Relaxed structures: Ni5Ge2

One point defect at a time was put into Ni5Ge2: Ge vacancy; Ni-on-Ge antisite. The perfect cell has 28 atoms. Its lattice was held, and the atoms relaxed.

Ni5Ge2 (Cccm), relaxed in r2SCAN:
{"group": "Cccm", "cell": {"a": 5.731, "b": 11.175, "c": 5.054}, "sites": [["Ge", "8l", 0.2193, 0.3888, 0], ["Ni", "4a", 0, 0, 0.25], ["Ni", "8h", 0, 0.2291, 0.25], ["Ni", "8l", 0.1904, 0.3916, 0.5]]}

Ni5Ge2 (Cccm), relaxed in PBEsol:
{"group": "Cccm", "cell": {"a": 5.731, "b": 11.115, "c": 5.038}, "sites": [["Ge", "8l", 0.2163, 0.3896, 0.5], ["Ni", "4a", 0, 0, 0.25], ["Ni", "8h", 0, 0.2289, 0.25], ["Ni", "8l", 0.1933, 0.3905, 0]]}

A neutral Ge vacancy in Ni5Ge2 (Cccm), 28-atom cell, relaxed in r2SCAN:
27
Lattice="-5.731 0 0 -2.8655 5.5874 0 0 0 -10.1071" pbc="T T T"
Ge -4.051 1.174 -10.068
Ge -4.522 4.444 -10.069
Ni -1.702 1.32 -10.036
Ni -6.892 4.253 -10.032
Ni -5.744 0.041 -8.787
Ni -5.605 2.53 -8.807
Ni -3.036 3.037 -8.821
Ni -3.833 1.044 -7.58
Ge -7.057 4.142 -7.58
Ni -4.733 4.554 -7.58
Ni -5.744 0.041 -6.374
Ni -5.605 2.53 -6.354
Ni -3.036 3.037 -6.34
Ge -4.051 1.174 -5.092
Ni -1.702 1.32 -5.124
Ni -6.892 4.253 -5.128
Ge -4.522 4.444 -5.092
Ni -5.712 0.013 -3.816
Ni -5.647 2.581 -3.799
Ni -2.932 3.03 -3.798
Ni -3.93 1.169 -2.527
Ge -1.571 1.304 -2.527
Ge -7.002 4.306 -2.527
Ni -4.645 4.452 -2.527
Ni -5.647 2.581 -1.254
Ni -2.932 3.03 -1.256
Ni -5.712 0.013 -1.237

A neutral Ge vacancy in Ni5Ge2 (Cccm), 28-atom cell, relaxed in PBEsol:
27
Lattice="-5.7307 0 0 -2.8653 5.5576 0 0 0 -10.0764" pbc="T T T"
Ge -4.032 1.151 -10.044
Ni -1.687 1.333 -9.965
Ni -6.912 4.208 -10.002
Ge -4.544 4.437 -10.04
Ni -5.727 0.046 -8.758
Ni -5.576 2.523 -8.775
Ni -3.057 3.035 -8.792
Ni -3.787 1.023 -7.557
Ge -7.049 4.101 -7.557
Ni -4.74 4.582 -7.557
Ni -5.727 0.046 -6.356
Ni -5.576 2.523 -6.339
Ni -3.057 3.035 -6.323
Ge -4.032 1.151 -5.07
Ni -1.687 1.333 -5.149
Ni -6.912 4.208 -5.113
Ge -4.544 4.437 -5.074
Ni -5.721 0.009 -3.807
Ni -5.652 2.559 -3.79
Ni -2.939 3.006 -3.788
Ni -3.952 1.161 -2.519
Ge -1.593 1.287 -2.519
Ge -6.996 4.281 -2.519
Ni -4.639 4.415 -2.519
Ni -2.939 3.006 -1.25
Ni -5.721 0.009 -1.231
Ni -5.652 2.559 -1.248

A neutral Ni-on-Ge antisite in Ni5Ge2 (Cccm), 28-atom cell, relaxed in r2SCAN:
28
Lattice="-5.731 0 0 -2.8655 5.5874 0 0 0 -10.1071" pbc="T T T"
Ge -4.041 1.137 -10.094
Ni -1.694 1.34 -10.056
Ge -4.537 4.446 -10.092
Ni -6.898 4.241 -10.039
Ni -0.022 0.02 -8.806
Ni -5.527 2.54 -8.835
Ni -3.064 3.024 -8.832
Ni -3.872 1.007 -7.58
Ni -1.559 1.479 -7.58
Ge -7.073 4.108 -7.58
Ni -4.776 4.593 -7.58
Ni -0.022 0.02 -6.354
Ni -5.527 2.54 -6.326
Ni -3.064 3.024 -6.329
Ge -4.041 1.137 -5.067
Ni -1.694 1.34 -5.105
Ni -6.898 4.241 -5.122
Ge -4.537 4.446 -5.068
Ni -5.633 2.57 -3.789
Ni -2.955 3.024 -3.791
Ni -8.582 5.586 -3.808
Ni -3.919 1.139 -2.527
Ge -1.566 1.304 -2.527
Ge -7.014 4.281 -2.527
Ni -4.661 4.457 -2.527
Ni -5.633 2.57 -1.264
Ni -2.955 3.024 -1.263
Ni -8.582 5.586 -1.246

A neutral Ni-on-Ge antisite in Ni5Ge2 (Cccm), 28-atom cell, relaxed in PBEsol:
28
Lattice="-5.7307 0 0 -2.8653 5.5576 0 0 0 -10.0764" pbc="T T T"
Ge -4.019 1.11 -10.063
Ge -4.56 4.441 -10.061
Ni -1.675 1.36 -10.023
Ni -6.917 4.194 -10.012
Ni -0.021 0.02 -8.781
Ni -5.515 2.524 -8.807
Ni -3.075 3.012 -8.805
Ni -3.864 0.992 -7.557
Ni -1.557 1.48 -7.557
Ge -7.068 4.08 -7.557
Ni -4.774 4.577 -7.557
Ni -0.021 0.02 -6.333
Ni -5.515 2.524 -6.307
Ni -3.075 3.012 -6.31
Ge -4.019 1.11 -5.051
Ni -1.675 1.36 -5.092
Ni -6.917 4.194 -5.102
Ge -4.56 4.441 -5.053
Ni -5.619 2.553 -3.777
Ni -2.972 3.009 -3.778
Ni -8.585 5.556 -3.798
Ni -3.925 1.127 -2.519
Ge -1.575 1.301 -2.519
Ge -7.009 4.254 -2.519
Ni -4.658 4.437 -2.519
Ni -5.619 2.553 -1.261
Ni -2.972 3.009 -1.26
Ni -8.585 5.556 -1.24
